Crystal record: Sr9Te2Se (C2/m)

Sr9Te2Se was modelled from Ba3Se (R-3m) by replacing 66.7% of the Se by Te in an ordered pattern, then replacing Ba by Sr.

r2SCAN: meta-GGA DFT, gave the structure
HSE06: hybrid DFT, relaxed for itself
PBEsol: plane-wave DFT, relaxed for itself
MACE-MPA-0: machine-learned potential, relaxed for itself

Computing times, on virtual CPUs of a shared AMD EPYC server
Method | k-points | One run
r2SCAN | 5×5×3 | 2.1 min on 2 CPUs
PBEsol | 5×5×3 | 87 s on 1 CPU
r2SCAN+SOC | 5×5×3 | 3.2 min on 4 CPUs
HSE06 | 5×5×3 | 3.4 min on 12 CPUs
MACE-MPA-0 | n/a | under 1 s on 1 CPU
One run is the wall time to compute the 12-atom cell from scratch, at fixed geometry with those k-points, plus any analysis of its bands, orbitals and charges, which differs between methods.

HSE06 tends to make a metal's bands too wide and its moments too large, so a GGA is often nearer to measurement. The density of states is a broadened average over interpolated bands, and can be 20% or more from the value at the Fermi level itself.

The crystal is monoclinic, C2/m (No. 12), with a = 7.722 Å, b = 13.359 Å, c = 11.465 Å, β = 102.8°. Its sites are Te 4h (0, 0.3333, 1/2); Se 2c (0, 0, 1/2); Sr 4g (0, 0.1665, 0), 2b (0, 1/2, 0), 8j (0.282, 0.3405, 0.3226), 4i (0.260, 0, 0.3230).

At 0 K, r2SCAN finds no imaginary vibration at the zone centre.

Formation energy (eV/atom): r2SCAN gives −0.967, HSE06 gives −0.920, PBEsol gives −0.817, MACE-MPA-0 gives −0.820
Volume per atom (Å³): r2SCAN gives 48.06, HSE06 gives 48.11, PBEsol gives 45.21, MACE-MPA-0 gives 47.39
Bulk modulus (GPa): PBEsol gives 18, MACE-MPA-0 gives 16
Density of states within 0.4 eV of E_F (states/eV per atom): r2SCAN gives 0.81, HSE06 gives 0.66, PBEsol gives 0.96
Shear modulus (GPa): PBEsol gives 8, MACE-MPA-0 gives 9
Debye temperature from elasticity (K): PBEsol gives 143, MACE-MPA-0 gives 150
Highest phonon at Γ (cm⁻¹): r2SCAN gives 126, PBEsol gives 130, MACE-MPA-0 gives 112

It has no band gap in r2SCAN. It has none in HSE06 either.